Relaxed structures: Li3FeCo2O6

One point defect at a time was put into Li3FeCo2O6: O vacancy (next to 2 Co, 1 Fe and 3 Li); O vacancy (next to 1 Co, 2 Fe and 3 Li). The perfect cell has 36 atoms. Its lattice was held, and the atoms relaxed.

Li3FeCo2O6 (C2/m), spin-polarized, relaxed in PBEsol:
{"group": "C2/m", "cell": {"a": 9.576, "b": 2.843, "c": 8.07, "beta": 116.2}, "sites": [["Co", "4i", 0.1668, 0.5, 0.8346], ["Fe", "2c", 0, 0, 0.5], ["Li", "2a", 0, 0, 0], ["Li", "4i", 0.1678, 0.5, 0.3312], ["O", "4i", 0.0164, 0, 0.7607], ["O", "4i", 0.1657, 0.5, 0.5952], ["O", "4i", 0.1854, 0.5, 0.0784]]}

A neutral O vacancy (next to 2 Co, 1 Fe and 3 Li) in Li3FeCo2O6 (C2/m), 36-atom cell, spin-polarized, relaxed in PBEsol:
35
Lattice="-4.7881 -4.2646 0.0185 -4.7881 4.2646 0.0185 3.5352 0 -7.2542" pbc="T T T"
Li -1.266 -1.422 -7.133
O -4.566 -1.422 -6.662
O 0.229 -0.023 -6.688
O -4.559 1.445 -6.669
Co 1.359 -1.422 -6.056
Co -3.452 -0.002 -6.03
Co 1.336 1.423 -6.049
O 2.54 0.01 -5.512
O -2.248 1.411 -5.494
O -2.334 -1.422 -5.416
Li -0.82 0.006 -4.865
Li -5.582 -1.422 -4.807
Li -5.608 1.416 -4.847
O 0.488 -1.422 -4.33
O -4.207 -2.762 -4.24
O -4.207 -0.081 -4.24
Fe -2.978 -1.422 -3.556
Fe -3.026 1.442 -3.616
Fe -3.026 4.244 -3.616
O -1.829 -2.733 -2.937
O -6.508 -1.422 -2.887
O -1.829 -0.11 -2.937
Li -5.242 0.087 -2.416
Li -0.454 1.335 -2.435
Li -5.176 2.843 -2.373
O -8.578 0.025 -1.728
O -3.79 1.396 -1.746
Co -2.588 -2.78 -1.23
Co -2.588 -0.063 -1.23
Co -2.609 2.843 -1.191
O -1.511 -1.422 -0.585
O -1.486 1.455 -0.554
O -6.274 -0.033 -0.535
Li -4.772 -4.238 0.013
Li -4.772 1.395 0.013

A neutral O vacancy (next to 1 Co, 2 Fe and 3 Li) in Li3FeCo2O6 (C2/m), 36-atom cell, spin-polarized, relaxed in PBEsol:
35
Lattice="-4.7881 -4.2646 0.0185 -4.7881 4.2646 0.0185 3.5352 0 -7.2542" pbc="T T T"
Li -1.265 -1.429 -7.219
Li -1.265 1.429 -7.219
O -4.551 -1.424 -6.657
O -4.551 1.424 -6.657
O 0.241 0 -6.649
Co 1.351 -1.419 -6.051
Co 1.351 1.419 -6.051
Co -3.447 0 -6.024
O -2.28 -1.417 -5.46
O 2.548 0 -5.525
O -2.28 1.417 -5.46
Li -0.795 0 -4.989
Li -5.596 -1.439 -4.801
Li -5.596 1.439 -4.801
O -4.282 -2.824 -4.289
O -4.282 2.824 -4.289
O -4.237 0 -4.246
Fe 1.712 0 -3.691
Fe -2.958 -1.301 -3.54
Fe -2.958 1.301 -3.54
O -1.793 -2.761 -2.937
O -1.793 2.761 -2.937
Li -5.277 0 -2.38
Li -5.127 -2.732 -2.329
Li -5.127 2.732 -2.329
O -3.797 -1.41 -1.727
O -8.583 0 -1.731
O -3.797 1.41 -1.727
Co -2.638 0 -1.258
Co -2.618 -2.837 -1.192
Co -2.618 2.837 -1.192
O -1.502 -1.412 -0.595
O -1.502 1.412 -0.595
O -6.298 0 -0.548
Li -0.014 0 -0.015
